Relaxed structures: In2GaPAs2

One point defect at a time was put into In2GaPAs2: As vacancy (next to 1 Ga and 3 In); In vacancy (next to 3 As and 1 P). The perfect cell has 36 atoms. Its lattice was held, and the atoms relaxed.

A neutral As vacancy (next to 1 Ga and 3 In) in In2GaPAs2 (Cm), 36-atom cell, relaxed in PBEsol:
35
Lattice="6.2259 4.3677 5.3196 -6.2259 4.3677 5.3196 0 -5.0055 10.6396" pbc="T T T"
As 0 -0.084 0.178
In 0 0.004 4.888
As -2.122 4.333 5.442
As 2.122 4.333 5.442
As 0 -2.563 5.487
Ga 0 3.52 6.288
Ga -4.168 3.69 6.754
Ga 4.168 3.69 6.754
P -4.184 1.357 7.032
P 4.184 1.357 7.032
P 0 1.351 7.095
In -2.123 0.684 8.377
In 2.123 0.684 8.377
As -3.973 4.927 8.859
As 3.973 4.927 8.859
In -1.577 4.468 10.116
In 1.577 4.468 10.116
In 0 -2.518 10.232
As -2.052 1.861 10.741
As 2.052 1.861 10.741
Ga 0 1.139 11.936
Ga -4.133 1.188 11.995
Ga 4.133 1.188 11.995
P -4.21 -1.153 12.447
P 0 -1.178 12.411
P 4.21 -1.153 12.447
In -2.101 -1.865 13.679
In 2.101 -1.865 13.679
In 0 5.084 13.734
As 0 2.458 14.035
As -4.142 2.451 14.096
As 4.142 2.451 14.096
In -2.042 1.925 15.567
In 2.042 1.925 15.567
In 0 2.263 19.15

A neutral In vacancy (next to 3 As and 1 P) in In2GaPAs2 (Cm), 36-atom cell, relaxed in PBEsol:
35
Lattice="6.2259 4.3677 5.3196 -6.2259 4.3677 5.3196 0 -5.0055 10.6396" pbc="T T T"
In 0 0.014 4.906
As -2.085 4.296 5.416
As 2.085 4.296 5.416
Ga -4.201 3.691 6.613
Ga 4.201 3.691 6.613
Ga 0 3.712 6.65
P -4.135 1.341 7.08
P 4.135 1.341 7.08
P 0 1.37 7.086
In -2.055 0.586 8.424
In 2.055 0.586 8.424
As -4.147 4.964 8.729
As 4.147 4.964 8.729
As 0 4.977 8.765
As -1.708 -2.014 8.914
As 1.708 -2.014 8.914
In -2.086 4.369 10.23
In 2.086 4.369 10.23
As 0 -4.839 10.736
As -2.079 1.792 10.793
As 2.079 1.792 10.793
Ga 0 1.083 11.999
P 0 -1.268 12.128
Ga -4.173 1.221 12.061
Ga 4.173 1.221 12.061
P -4.148 -1.135 12.387
P 4.148 -1.135 12.387
In -1.987 -1.787 13.621
In 1.987 -1.787 13.621
In 0 5.017 13.687
As 0 2.4 14.1
In -2.209 1.89 15.531
In 2.209 1.89 15.531
As 0 6.151 16.073
In 0 2.608 19.08
